Crystal record: SmCr2Fe4Sb6 (Cmcm)

The starting structure is that of TbFe6Sn6 (Cmcm), with Tb replaced by Sm, the Fe on one of its sites replaced by Cr, and Sn replaced by Sb.

Method
VASP relaxed the atoms and the lattice in PBE, with PBE PAW potentials (Cr_pv, Fe_pv, Sb, Sm_3), a 520 eV cutoff, Gaussian smearing of 0.1 eV and 3×3×5 k-points along the computed cell's own vectors. The spins are collinear and spin–orbit coupling is left out, so no moment has an orbital part. An atom's moment is the part within a sphere round it, so the atoms' moments needn't add up to the cell's. In a test, such moments on V to Ni lay typically 0.2 to 0.4 μB from measured ordered moments. In a test, a search of spin orders like the one below ended with antiparallel spins for three in four known antiferromagnets, and with parallel ones for seven in eight ferromagnets.

Computing times, on virtual CPUs of a shared Intel Xeon server
Method | k-points | Work | Runs | Total CPU time
PBE (VASP) | 3×3×5 | 1 cell of 26 atoms, relaxed | 5 | 5.7 h
A total includes any relaxation, mostly from another method's geometry, and further runs for band edges, spin states, other properties or references, whose cells and meshes can differ.

The 4f electrons of Sm are frozen in the core, as in Sm³⁺, so no computed moment includes theirs. By Hund's rules the free ion has 0.71 μB, from spin and orbit together, and a crystal's field can lower that. The PBE formation energy is against the pure elements, each relaxed by the same method, and has no fitted corrections. In a test on known compounds, such values lay typically 0.05 eV per atom from measured enthalpies, and over 0.18 in one case of ten. It doesn't show whether the crystal is stable against other compounds.

Structure
The crystal is orthorhombic (Cmcm). Its 26-atom cell in POSCAR format:
SmCr2Fe4Sb6
1.0
4.4534 -9.5691 0
4.4534 9.5691 0
0 0 5.6057
Cr Fe Sb Sm
4 8 12 2
Direct
0.7477 0.7477 0.5
0.2523 0.2523 0
0.2523 0.2523 0.5
0.7477 0.7477 0
0.5 0 0.5
0.5 0 0
0 0.5 0.5
0 0.5 0
0.6208 0.8727 0.75
0.3792 0.1273 0.25
0.8727 0.6208 0.25
0.1273 0.3792 0.75
0.9562 0.0438 0.75
0.0438 0.9562 0.25
0.4569 0.5431 0.75
0.5431 0.4569 0.25
0.7912 0.2088 0.75
0.2088 0.7912 0.25
0.2904 0.7096 0.75
0.7096 0.2904 0.25
0.5436 0.7899 0.25
0.4564 0.2101 0.75
0.7899 0.5436 0.75
0.2101 0.4564 0.25
0.8738 0.1262 0.25
0.1262 0.8738 0.75

Spin moments in μB, without the 4f electrons of Sm, in the same order of atoms:
PBE: 2.33 2.33 2.33 2.33 2.43 2.43 2.43 2.43 2.27 2.27 2.27 2.27 −0.06 −0.06 −0.08 −0.08 −0.01 −0.01 −0.02 −0.02 −0.06 −0.06 −0.06 −0.06 −0.07 −0.07

Results
Net spin moment of the 26-atom cell, without the 4f electrons of Sm: PBE gives 27.32 μB
Formation energy: PBE gives −0.002 eV/atom
Volume: PBE gives 18.38 Å³ per atom

In PBE the state given has parallel spins, and no gap or one of under 0.1 eV. Its spins started with sizes of 3 μB on Cr and 3 μB on Fe. The crystal was first relaxed from a start with parallel spins, and two other patterns of signs were then tried at that geometry. The first state is the one given. The nearest other had antiparallel spins that don't cancel, with a net moment of 22.34 μB for this cell, and lay 18 meV per atom of Cr or Fe above it. An order that wasn't tried may lie lower. The relaxation kept the symmetry of the atoms and their starting spins. Any distortions of under 0.02 Å were then averaged out.